C24H14N2O2Se2 (P21/c)

This crystal was modelled from C24H14N2O2S2 (P21/c) by replacing S by Se.

How was it computed?
The geometry is from HSE06+D3 (VASP, 520 eV cutoff) under symmetry constraints. Values from r2SCAN+D3(BJ) (our DFT code) follow a separate relaxation.

Computing times, on virtual CPUs of a shared AMD EPYC server
Method | k-points | One run
HSE06+D3 (VASP) | 3×4×1 | not given
r2SCAN+D3(BJ) (our DFT code) | 4×5×1 | 73 s on 4 CPUs
mBEEF (VASP) | 4×5×1 | not given
revTPSS (VASP) | 4×5×1 | not given
HSEsol (our DFT code) | 3×4×1 | 71 s on 6 CPUs
One run is the wall time to compute the 88-atom cell from scratch, at fixed geometry with those k-points, plus any analysis of its bands, orbitals and charges, which differs between methods. Semilocal runs correct the energies, forces and stresses of HSE06+D3 (VASP) and HSEsol (our DFT code) for a coarse k-mesh, and a single run's time leaves them out.

The formation energy's elemental references include diamond-cubic C. HSE06+D3 (VASP): In tests on layered crystals, this functional mostly had a layer's own lattice within 1%, but put the layers 2 to 3% too far apart. The HSE06+D3 k-mesh is coarse, which can put its gap about 0.05 eV off.

Where are the atoms?
data_C24H14N2O2Se2
_symmetry_space_group_name_H-M 'P21/c'
_symmetry_Int_Tables_number 14
_cell_length_a 6.632
_cell_length_b 4.747
_cell_length_c 29.968
_cell_angle_alpha 90
_cell_angle_beta 92.03
_cell_angle_gamma 90
loop_
_atom_site_label
_atom_site_fract_x
_atom_site_fract_y
_atom_site_fract_z
H1 0.134 0.0368 0.3873
H2 0.3329 0.3536 0.3415
H3 0.1252 0.6286 0.083
H4 0.1935 0.1997 0.0221
H5 0.0129 0.5103 0.3821
H6 0.1367 0.8137 0.3166
H7 0.1312 0.382 0.2474
C1 0.5017 0.0999 0.0162
C2 0.6845 0.1965 0.0419
C3 0.6089 0.3999 0.0731
C4 0.2949 0.0558 0.3934
C5 0.4077 0.2309 0.3676
C6 0.6178 0.2591 0.3753
C7 0.2852 0.6068 0.0901
C8 0.3994 0.4244 0.0653
C9 0.0783 0.0475 0.148
C10 0.2699 0.9438 0.1535
C11 0.0117 0.2187 0.1834
C12 0.1492 0.2586 0.2176
N1 0.3382 0.2464 0.031
O1 0.8583 0.1137 0.0366
Se1 0.3871 0.0728 0.2074

What does the calculation predict?
Method | Band gap (eV) | Formation energy (eV/atom) | Volume per atom (Å³)
HSE06+D3 | 1.64 | n/a | 10.71
r2SCAN+D3(BJ) | 1.03 | −0.054 | 10.29

In HSE06+D3 the gap is direct. The machine-learned potential SevenNet-0+D3(BJ) has no result, as it relaxes the crystal to another structure.

What is known of its stability?
At 0 K, rVV10 in our DFT code finds no imaginary vibration at the zone centre.